Tetragonal MoNbCo2Si4 from first principles

This crystal was modelled from TaNbCo2Al4 (P-4m2; itself made from TaNbAl6 by substitution) by replacing Al by Si, then replacing Ta by Mo.

Method
We optimised the atoms and lattice with plane-wave r2SCAN in our DFT code, keeping the symmetry. We then ran the hybrid HSE06 (our DFT code) on the result. For comparison we relaxed it with PBEsol (our DFT code).

Computing times, on virtual CPUs of a shared AMD EPYC server
Method | k-points | One run
r2SCAN (our DFT code) | 11×11×5 | 46 s on 1 CPU
r2SCAN (VASP) | 11×11×5 | not given
PBEsol (our DFT code) | 11×11×5 | 40 s on 1 CPU
SCAN+rVV10 (VASP) | 11×11×5 | not given
r2SCAN (our DFT code, second run) | 11×11×5 | 2 min on 1 CPU
HSE06 (our DFT code) | 9×9×4 | 64 s on 4 CPUs
HSEsol (our DFT code) | 9×9×4 | 59 s on 4 CPUs
RPA@r2SCAN (VASP) | n/a | not given
One run is the wall time to compute the 8-atom cell from scratch, at fixed geometry with those k-points, plus any analysis of its bands, orbitals and charges, which differs between methods. The RPA's time for a cell covers about twenty starts of its program, on the primitive cell and several k-meshes, which count as one run.

A machine-learned potential finds that this structure, once disturbed, distorts and gains at least 82 meV per atom. The properties listed below are for a state with no moment on Co. HSE06 tends to make a metal's bands too wide and its moments too large, so a GGA is often nearer to measurement. The density of states is a broadened average over interpolated bands, and can be 20% or more from the value at the Fermi level itself.

Structure
{"space_group": "P-4m2 (No. 115)", "abc_angstrom": [3.503, 3.503, 8.346], "angles": [90, 90, 90], "sites": [["Si", "1b", 0.5, 0.5, 0], ["Si", "1d", 0, 0, 0.5], ["Si", "2g", 0, 0.5, 0.2536], ["Co", "2g", 0.5, 0, 0.26], ["Nb", "1a", 0, 0, 0], ["Mo", "1c", 0.5, 0.5, 0.5]]}

Properties
Property | r2SCAN | HSE06 | PBEsol
Formation energy (eV/atom) | −0.166 | n/a | −0.346
Volume per atom (Å³) | 12.80 | n/a | 12.71
Density of states at E_F (states/eV per atom) | 0.84 | 0.53 | 0.86
Highest phonon at Γ (cm⁻¹) | n/a | n/a | 457

It has no band gap in r2SCAN. It has none in HSE06 or HSEsol either.

Stability
At 0 K, PBEsol finds it unstable, with imaginary vibration at the zone centre (down to 147i cm⁻¹). The RPA's numerical error is about 5 meV per atom in a crystal with a clear gap and 15 in one without, or at times three times that, so it doesn't resolve smaller differences. Its formation energies count from magnetic elements whose own energies can be 0.1 to 0.2 eV per atom off. In RPA@r2SCAN (VASP), at the r2SCAN geometry, this crystal's formation energy from the elements is −0.158 eV/atom.